PtAg3Sn4 (P2/m)

This crystal was built from PtCu3Sn4 (P2/m; itself made from SnCu by substitution) by replacing Cu by Ag.

How was it computed?
PBEsol: plane-wave DFT (GPAW), gave the structure
PET-OMAD-S: machine-learned potential, relaxed for itself

Computing times, on virtual CPUs of a shared server
Method | k-points | One run
PBEsol (GPAW) | 7×9×5 | 2.3 min on 8 CPUs
PET-OMAD-S | n/a | under 1 s on 1 CPU
One run is the wall time to compute the 8-atom cell from scratch, at fixed geometry with those k-points, plus any analysis of its bands, orbitals and charges, which differs between methods.

The density of states is a broadened average over interpolated bands, and can be 20% or more from the value at the Fermi level itself.

Where are the atoms?
The crystal is monoclinic, P2/m (No. 10), with a = 5.557 Å, b = 4.253 Å, c = 7.356 Å, β = 90.1°. Its sites are Ag 1a (0, 0, 0), 1d (1/2, 0, 0), 1f (0, 1/2, 1/2); Sn 2n (0.263, 1/2, 0.174), 2m (0.270, 0, 0.658); Pt 1h (1/2, 1/2, 1/2).

What does the calculation predict?
Formation energy (eV/atom): PBEsol gives −0.158, PET-OMAD-S gives −0.141
Volume per atom (Å³): PBEsol gives 21.73, PET-OMAD-S gives 21.82
Bulk modulus (GPa): PET-OMAD-S gives 79
Density of states at E_F (states/eV per atom): PBEsol gives 0.36

It has no band gap in PBEsol.

What is known of its stability?
At 0 K, PET-OMAD-S finds no imaginary vibration in a supercell of 32 atoms.